Relaxed structures: Li

In pure Li, one Li atom in 48 (site 2 of 2) was replaced by Sc or Cd. All runs used one cell of 48 atoms, in which the atoms and the lattice relaxed.

Li (R-3m), relaxed in PBEsol (GPAW):
{"group": "R-3m", "cell": {"a": 3.079, "c": 22.375}, "sites": [["Li", "3a", 0, 0, 0], ["Li", "6c", 0, 0, 0.2222]]}

Sc substituting for Li (site 2 of 2) in Li (R-3m), 1 in 48, relaxed in PBEsol (GPAW):
{"group": "R-3m", "cell": {"a": 12.304, "c": 22.407}, "sites": [["Li", "6c", 0, 0, 0.2208], ["Li", "9e", 0, 0.5, 0], ["Li", "18f", 0, 0.2531, 0], ["Li", "18h", 0.0053, 0.5026, 0.7761], ["Li", "18h", 0.0826, 0.1653, 0.667], ["Li", "18h", 0.0837, 0.1673, 0.4451], ["Li", "18h", 0.0852, 0.1705, 0.8873], ["Li", "36i", 0.0012, 0.2513, 0.2228], ["Sc", "3a", 0, 0, 0]]}

Cd substituting for Li (site 2 of 2) in Li (R-3m), 1 in 48, relaxed in PBEsol (GPAW):
{"group": "R-3m", "cell": {"a": 12.269, "c": 22.22}, "sites": [["Cd", "3a", 0, 0, 0], ["Li", "6c", 0, 0, 0.2228], ["Li", "9e", 0, 0.5, 0], ["Li", "18f", 0, 0.244, 0], ["Li", "18h", 0, 0.5, 0.222], ["Li", "18h", 0.0811, 0.1621, 0.8915], ["Li", "18h", 0.0834, 0.1668, 0.4445], ["Li", "18h", 0.084, 0.1681, 0.666], ["Li", "36i", 0.0014, 0.2509, 0.7778]]}
